Relaxed structures: In6SbAs5

A uniaxial stress strained In6SbAs5 along [0001]. Positive strain is tensile. Indices refer to the conventional cell of the ordered crystal (P3m1). On the cubic axes of the simpler crystal in which Sb and As aren't told apart, [0001] is of the type <111>. The atoms and the rest of the lattice relaxed, so that the only stress is the imposed one.

In6SbAs5 (P3m1), relaxed in PBE (GPAW):
{"group": "P3m1", "cell": {"a": 4.42, "c": 21.672}, "sites": [["As", "1a", 0, 0, 0.5001], ["As", "1b", "1/3", "2/3", 0.1733], ["As", "1b", "1/3", "2/3", 0.6635], ["As", "1c", "2/3", "1/3", 0.3367], ["As", "1c", "2/3", "1/3", 0.8269], ["In", "1a", 0, 0, 0.3767], ["In", "1a", 0, 0, 0.8668], ["In", "1b", "1/3", "2/3", 0.0506], ["In", "1b", "1/3", "2/3", 0.5399], ["In", "1c", "2/3", "1/3", 0.2134], ["In", "1c", "2/3", "1/3", 0.7032], ["Sb", "1a", 0, 0, 0.9988]]}

In6SbAs5 (P3m1), relaxed in PBE+D3(BJ) (CP2K):
{"group": "P3m1", "cell": {"a": 4.384, "c": 21.513}, "sites": [["As", "1a", 0, 0, 0.5002], ["As", "1b", "1/3", "2/3", 0.1738], ["As", "1b", "1/3", "2/3", 0.6634], ["As", "1c", "2/3", "1/3", 0.3369], ["As", "1c", "2/3", "1/3", 0.8266], ["In", "1a", 0, 0, 0.3768], ["In", "1a", 0, 0, 0.8664], ["In", "1b", "1/3", "2/3", 0.0511], ["In", "1b", "1/3", "2/3", 0.5399], ["In", "1c", "2/3", "1/3", 0.2136], ["In", "1c", "2/3", "1/3", 0.7029], ["Sb", "1a", 0, 0, 0.9984]]}

In6SbAs5 (P3m1), -1% uniaxial strain along [0001], relaxed in r2SCAN (VASP):
{"group": "P3m1", "cell": {"a": 4.384, "c": 21.242}, "sites": [["As", "1a", 0, 0, 0.5005], ["As", "1b", "1/3", "2/3", 0.174], ["As", "1b", "1/3", "2/3", 0.6637], ["As", "1c", "2/3", "1/3", 0.3373], ["As", "1c", "2/3", "1/3", 0.827], ["In", "1a", 0, 0, 0.3765], ["In", "1a", 0, 0, 0.8661], ["In", "1b", "1/3", "2/3", 0.0507], ["In", "1b", "1/3", "2/3", 0.5395], ["In", "1c", "2/3", "1/3", 0.2133], ["In", "1c", "2/3", "1/3", 0.7026], ["Sb", "1a", 0, 0, 0.9989]]}

In6SbAs5 (P3m1), -1% uniaxial strain along [0001], relaxed in PBEsol (Quantum ESPRESSO):
{"group": "P3m1", "cell": {"a": 4.366, "c": 21.141}, "sites": [["As", "1a", 0, 0, 0.5005], ["As", "1b", "1/3", "2/3", 0.174], ["As", "1b", "1/3", "2/3", 0.6638], ["As", "1c", "2/3", "1/3", 0.3372], ["As", "1c", "2/3", "1/3", 0.8272], ["In", "1a", 0, 0, 0.3763], ["In", "1a", 0, 0, 0.8662], ["In", "1b", "1/3", "2/3", 0.0505], ["In", "1b", "1/3", "2/3", 0.5395], ["In", "1c", "2/3", "1/3", 0.2131], ["In", "1c", "2/3", "1/3", 0.7027], ["Sb", "1a", 0, 0, 0.9988]]}

In6SbAs5 (P3m1), -1% uniaxial strain along [0001], relaxed in PBE (GPAW):
{"group": "P3m1", "cell": {"a": 4.43, "c": 21.456}, "sites": [["As", "1a", 0, 0, 0.5005], ["As", "1b", "1/3", "2/3", 0.1737], ["As", "1b", "1/3", "2/3", 0.6638], ["As", "1c", "2/3", "1/3", 0.3371], ["As", "1c", "2/3", "1/3", 0.8273], ["In", "1a", 0, 0, 0.3764], ["In", "1a", 0, 0, 0.8664], ["In", "1b", "1/3", "2/3", 0.0503], ["In", "1b", "1/3", "2/3", 0.5396], ["In", "1c", "2/3", "1/3", 0.213], ["In", "1c", "2/3", "1/3", 0.7029], ["Sb", "1a", 0, 0, 0.999]]}

In6SbAs5 (P3m1), -1% uniaxial strain along [0001], relaxed in PBE+D3(BJ) (CP2K):
{"group": "P3m1", "cell": {"a": 4.395, "c": 21.297}, "sites": [["As", "1a", 0, 0, 0.5006], ["As", "1b", "1/3", "2/3", 0.1742], ["As", "1b", "1/3", "2/3", 0.6638], ["As", "1c", "2/3", "1/3", 0.3373], ["As", "1c", "2/3", "1/3", 0.827], ["In", "1a", 0, 0, 0.3764], ["In", "1a", 0, 0, 0.866], ["In", "1b", "1/3", "2/3", 0.0508], ["In", "1b", "1/3", "2/3", 0.5395], ["In", "1c", "2/3", "1/3", 0.2132], ["In", "1c", "2/3", "1/3", 0.7026], ["Sb", "1a", 0, 0, 0.9987]]}

In6SbAs5 (P3m1), -2% uniaxial strain along [0001], relaxed in r2SCAN (VASP):
{"group": "P3m1", "cell": {"a": 4.395, "c": 21.028}, "sites": [["As", "1a", 0, 0, 0.5009], ["As", "1b", "1/3", "2/3", 0.1744], ["As", "1b", "1/3", "2/3", 0.6641], ["As", "1c", "2/3", "1/3", 0.3377], ["As", "1c", "2/3", "1/3", 0.8273], ["In", "1a", 0, 0, 0.3761], ["In", "1a", 0, 0, 0.8656], ["In", "1b", "1/3", "2/3", 0.0503], ["In", "1b", "1/3", "2/3", 0.5392], ["In", "1c", "2/3", "1/3", 0.2129], ["In", "1c", "2/3", "1/3", 0.7023], ["Sb", "1a", 0, 0, 0.9991]]}

In6SbAs5 (P3m1), -2% uniaxial strain along [0001], relaxed in PBEsol (Quantum ESPRESSO):
{"group": "P3m1", "cell": {"a": 4.377, "c": 20.928}, "sites": [["As", "1a", 0, 0, 0.501], ["As", "1b", "1/3", "2/3", 0.1745], ["As", "1b", "1/3", "2/3", 0.6642], ["As", "1c", "2/3", "1/3", 0.3377], ["As", "1c", "2/3", "1/3", 0.8275], ["In", "1a", 0, 0, 0.376], ["In", "1a", 0, 0, 0.8658], ["In", "1b", "1/3", "2/3", 0.0502], ["In", "1b", "1/3", "2/3", 0.5391], ["In", "1c", "2/3", "1/3", 0.2127], ["In", "1c", "2/3", "1/3", 0.7023], ["Sb", "1a", 0, 0, 0.9991]]}

In6SbAs5 (P3m1), -2% uniaxial strain along [0001], relaxed in PBE (GPAW):
{"group": "P3m1", "cell": {"a": 4.441, "c": 21.239}, "sites": [["As", "1a", 0, 0, 0.5009], ["As", "1b", "1/3", "2/3", 0.1741], ["As", "1b", "1/3", "2/3", 0.6642], ["As", "1c", "2/3", "1/3", 0.3375], ["As", "1c", "2/3", "1/3", 0.8276], ["In", "1a", 0, 0, 0.376], ["In", "1a", 0, 0, 0.866], ["In", "1b", "1/3", "2/3", 0.05], ["In", "1b", "1/3", "2/3", 0.5393], ["In", "1c", "2/3", "1/3", 0.2127], ["In", "1c", "2/3", "1/3", 0.7025], ["Sb", "1a", 0, 0, 0.9993]]}

In6SbAs5 (P3m1), -2% uniaxial strain along [0001], relaxed in PBE+D3(BJ) (CP2K):
{"group": "P3m1", "cell": {"a": 4.407, "c": 21.082}, "sites": [["As", "1a", 0, 0, 0.5008], ["As", "1b", "1/3", "2/3", 0.1747], ["As", "1b", "1/3", "2/3", 0.6642], ["As", "1c", "2/3", "1/3", 0.3376], ["As", "1c", "2/3", "1/3", 0.8276], ["In", "1a", 0, 0, 0.3757], ["In", "1a", 0, 0, 0.8658], ["In", "1b", "1/3", "2/3", 0.0505], ["In", "1b", "1/3", "2/3", 0.539], ["In", "1c", "2/3", "1/3", 0.2127], ["In", "1c", "2/3", "1/3", 0.7024], ["Sb", "1a", 0, 0, 0.9991]]}

In6SbAs5 (P3m1), -3% uniaxial strain along [0001], relaxed in r2SCAN (VASP):
{"group": "P3m1", "cell": {"a": 4.406, "c": 20.813}, "sites": [["As", "1a", 0, 0, 0.5013], ["As", "1b", "1/3", "2/3", 0.1749], ["As", "1b", "1/3", "2/3", 0.6645], ["As", "1c", "2/3", "1/3", 0.3381], ["As", "1c", "2/3", "1/3", 0.8277], ["In", "1a", 0, 0, 0.3757], ["In", "1a", 0, 0, 0.8652], ["In", "1b", "1/3", "2/3", 0.0499], ["In", "1b", "1/3", "2/3", 0.5388], ["In", "1c", "2/3", "1/3", 0.2125], ["In", "1c", "2/3", "1/3", 0.7019], ["Sb", "1a", 0, 0, 0.9994]]}

In6SbAs5 (P3m1), -3% uniaxial strain along [0001], relaxed in PBEsol (Quantum ESPRESSO):
{"group": "P3m1", "cell": {"a": 4.389, "c": 20.714}, "sites": [["As", "1a", 0, 0, 0.5015], ["As", "1b", "1/3", "2/3", 0.1749], ["As", "1b", "1/3", "2/3", 0.6647], ["As", "1c", "2/3", "1/3", 0.3381], ["As", "1c", "2/3", "1/3", 0.8279], ["In", "1a", 0, 0, 0.3756], ["In", "1a", 0, 0, 0.8652], ["In", "1b", "1/3", "2/3", 0.0498], ["In", "1b", "1/3", "2/3", 0.5387], ["In", "1c", "2/3", "1/3", 0.2124], ["In", "1c", "2/3", "1/3", 0.7018], ["Sb", "1a", 0, 0, 0.9994]]}

In6SbAs5 (P3m1), -3% uniaxial strain along [0001], relaxed in PBE (GPAW):
{"group": "P3m1", "cell": {"a": 4.452, "c": 21.022}, "sites": [["As", "1a", 0, 0, 0.5013], ["As", "1b", "1/3", "2/3", 0.1746], ["As", "1b", "1/3", "2/3", 0.6646], ["As", "1c", "2/3", "1/3", 0.3379], ["As", "1c", "2/3", "1/3", 0.8279], ["In", "1a", 0, 0, 0.3757], ["In", "1a", 0, 0, 0.8656], ["In", "1b", "1/3", "2/3", 0.0496], ["In", "1b", "1/3", "2/3", 0.5389], ["In", "1c", "2/3", "1/3", 0.2123], ["In", "1c", "2/3", "1/3", 0.7021], ["Sb", "1a", 0, 0, 0.9996]]}

In6SbAs5 (P3m1), -3% uniaxial strain along [0001], relaxed in PBE+D3(BJ) (CP2K):
{"group": "P3m1", "cell": {"a": 4.418, "c": 20.867}, "sites": [["As", "1a", 0, 0, 0.5014], ["As", "1b", "1/3", "2/3", 0.1751], ["As", "1b", "1/3", "2/3", 0.6647], ["As", "1c", "2/3", "1/3", 0.338], ["As", "1c", "2/3", "1/3", 0.8279], ["In", "1a", 0, 0, 0.3755], ["In", "1a", 0, 0, 0.8651], ["In", "1b", "1/3", "2/3", 0.0501], ["In", "1b", "1/3", "2/3", 0.5388], ["In", "1c", "2/3", "1/3", 0.2123], ["In", "1c", "2/3", "1/3", 0.7019], ["Sb", "1a", 0, 0, 0.9993]]}

In6SbAs5 (P3m1), -3% uniaxial strain along [0001], other dimensions held, relaxed in r2SCAN (VASP):
{"group": "P3m1", "cell": {"a": 4.374, "c": 20.813}, "sites": [["As", "1a", 0, 0, 0.5012], ["As", "1b", "1/3", "2/3", 0.1748], ["As", "1b", "1/3", "2/3", 0.6643], ["As", "1c", "2/3", "1/3", 0.338], ["As", "1c", "2/3", "1/3", 0.8275], ["In", "1a", 0, 0, 0.3759], ["In", "1a", 0, 0, 0.8653], ["In", "1b", "1/3", "2/3", 0.0502], ["In", "1b", "1/3", "2/3", 0.5389], ["In", "1c", "2/3", "1/3", 0.2128], ["In", "1c", "2/3", "1/3", 0.702], ["Sb", "1a", 0, 0, 0.9991]]}

In6SbAs5 (P3m1), -3% uniaxial strain along [0001], other dimensions held, relaxed in PBEsol (Quantum ESPRESSO):
{"group": "P3m1", "cell": {"a": 4.356, "c": 20.714}, "sites": [["As", "1a", 0, 0, 0.5013], ["As", "1b", "1/3", "2/3", 0.1748], ["As", "1b", "1/3", "2/3", 0.6645], ["As", "1c", "2/3", "1/3", 0.338], ["As", "1c", "2/3", "1/3", 0.8277], ["In", "1a", 0, 0, 0.3758], ["In", "1a", 0, 0, 0.8654], ["In", "1b", "1/3", "2/3", 0.0501], ["In", "1b", "1/3", "2/3", 0.5389], ["In", "1c", "2/3", "1/3", 0.2126], ["In", "1c", "2/3", "1/3", 0.702], ["Sb", "1a", 0, 0, 0.9991]]}

In6SbAs5 (P3m1), -3% uniaxial strain along [0001], other dimensions held, relaxed in PBE (GPAW):
{"group": "P3m1", "cell": {"a": 4.42, "c": 21.022}, "sites": [["As", "1a", 0, 0, 0.5011], ["As", "1b", "1/3", "2/3", 0.1745], ["As", "1b", "1/3", "2/3", 0.6644], ["As", "1c", "2/3", "1/3", 0.3377], ["As", "1c", "2/3", "1/3", 0.8277], ["In", "1a", 0, 0, 0.3758], ["In", "1a", 0, 0, 0.8657], ["In", "1b", "1/3", "2/3", 0.0499], ["In", "1b", "1/3", "2/3", 0.539], ["In", "1c", "2/3", "1/3", 0.2125], ["In", "1c", "2/3", "1/3", 0.7022], ["Sb", "1a", 0, 0, 0.9993]]}

In6SbAs5 (P3m1), -3% uniaxial strain along [0001], other dimensions held, relaxed in PBE+D3(BJ) (CP2K):
{"group": "P3m1", "cell": {"a": 4.385, "c": 20.867}, "sites": [["As", "1a", 0, 0, 0.5011], ["As", "1b", "1/3", "2/3", 0.175], ["As", "1b", "1/3", "2/3", 0.6645], ["As", "1c", "2/3", "1/3", 0.3379], ["As", "1c", "2/3", "1/3", 0.8277], ["In", "1a", 0, 0, 0.3756], ["In", "1a", 0, 0, 0.8653], ["In", "1b", "1/3", "2/3", 0.0504], ["In", "1b", "1/3", "2/3", 0.5389], ["In", "1c", "2/3", "1/3", 0.2126], ["In", "1c", "2/3", "1/3", 0.7021], ["Sb", "1a", 0, 0, 0.999]]}
